Relaxed structures: Bi2FeAlO6

In Bi2FeAlO6, a fraction x of the Bi atoms was replaced by As. Every composition used one cell of 10 atoms with 2 of these sites, and the atoms and the lattice relaxed.

As2FeAlO6 (R3m), spin-polarized, relaxed in PBE (GPAW):
{"group": "R3m", "cell": {"a": 5.491, "c": 14.611}, "sites": [["Al", "3a", 0, 0, 0.7164], ["As", "3a", 0, 0, 0.0319], ["As", "3a", 0, 0, 0.5312], ["Fe", "3a", 0, 0, 0.2206], ["O", "9b", 0.1756, 0.3511, 0.773], ["O", "9b", 0.1829, 0.3658, 0.2783]]}
